Relaxed structures: In3GaTeSe3

In In3GaTeSe3, one Se atom in 12 (site 3 of 3) was replaced by S, Br or Bi. All runs used one cell of 32 atoms, in which the atoms and the lattice relaxed.

In3GaTeSe3 (P3m1), relaxed in PBE+D3(BJ) (GPAW):
{"group": "P3m1", "cell": {"a": 4.04, "c": 16.543}, "sites": [["Ga", "1b", "1/3", "2/3", 0.924], ["In", "1b", "1/3", "2/3", 0.0818], ["In", "1c", "2/3", "1/3", 0.4132], ["In", "1c", "2/3", "1/3", 0.5814], ["Se", "1a", 0, 0, 0.159], ["Se", "1b", "1/3", "2/3", 0.3363], ["Se", "1b", "1/3", "2/3", 0.659], ["Te", "1a", 0, 0, 0.8454]]}

S substituting for Se (site 3 of 3) in In3GaTeSe3 (P3m1), 1 in 12, relaxed in PBE+D3(BJ) (GPAW):
{"group": "P3m1", "cell": {"a": 8.06, "c": 16.514}, "sites": [["Ga", "1a", 0, 0, 0.9241], ["Ga", "3d", 0.0005, 0.5002, 0.9243], ["In", "1a", 0, 0, 0.0821], ["In", "1b", "1/3", "2/3", 0.4127], ["In", "1b", "1/3", "2/3", 0.581], ["In", "3d", 0.0009, 0.5004, 0.0823], ["In", "3d", 0.3293, 0.1647, 0.4116], ["In", "3d", 0.3322, 0.1661, 0.5803], ["S", "1a", 0, 0, 0.3442], ["Se", "1a", 0, 0, 0.6592], ["Se", "1c", "2/3", "1/3", 0.1593], ["Se", "3d", 0.0003, 0.5002, 0.3351], ["Se", "3d", 0.1663, 0.3326, 0.1602], ["Se", "3d", 0.5004, 0.0008, 0.6583], ["Te", "1c", "2/3", "1/3", 0.8457], ["Te", "3d", 0.1667, 0.3334, 0.8451]]}

Br substituting for Se (site 3 of 3) in In3GaTeSe3 (P3m1), 1 in 12, spin-polarized, relaxed in PBE+D3(BJ) (GPAW):
{"group": "P3m1", "cell": {"a": 8.114, "c": 16.535}, "sites": [["Br", "1a", 0, 0, 0.3488], ["Ga", "1a", 0, 0, 0.9228], ["Ga", "3d", 0.0003, 0.5001, 0.923], ["In", "1a", 0, 0, 0.0806], ["In", "1b", "1/3", "2/3", 0.4117], ["In", "1b", "1/3", "2/3", 0.5806], ["In", "3d", 0.0002, 0.5001, 0.081], ["In", "3d", 0.3351, 0.1675, 0.5839], ["In", "3d", 0.3774, 0.1887, 0.4174], ["Se", "1a", 0, 0, 0.6592], ["Se", "1c", "2/3", "1/3", 0.1576], ["Se", "3d", 0.0027, 0.5013, 0.6593], ["Se", "3d", 0.0057, 0.5028, 0.3307], ["Se", "3d", 0.1664, 0.3328, 0.1578], ["Te", "1c", "2/3", "1/3", 0.8449], ["Te", "3d", 0.1666, 0.3332, 0.8447]]}

Bi substituting for Se (site 3 of 3) in In3GaTeSe3 (P3m1), 1 in 12, spin-polarized, relaxed in PBE+D3(BJ) (GPAW):
{"group": "P3m1", "cell": {"a": 8.148, "c": 16.509}, "sites": [["Bi", "1a", 0, 0, 0.3131], ["Ga", "1a", 0, 0, 0.9188], ["Ga", "3d", 0.5004, 0.0008, 0.9214], ["In", "1a", 0, 0, 0.0766], ["In", "1b", "1/3", "2/3", 0.4159], ["In", "1b", "1/3", "2/3", 0.5852], ["In", "3d", 0.3234, 0.1617, 0.4164], ["In", "3d", 0.3353, 0.1676, 0.5853], ["In", "3d", 0.501, 0.002, 0.0801], ["Se", "1a", 0, 0, 0.6618], ["Se", "1c", "2/3", "1/3", 0.1577], ["Se", "3d", 0.0009, 0.5004, 0.6633], ["Se", "3d", 0.166, 0.332, 0.1547], ["Se", "3d", 0.5011, 0.0023, 0.3443], ["Te", "1c", "2/3", "1/3", 0.8435], ["Te", "3d", 0.1675, 0.335, 0.8436]]}
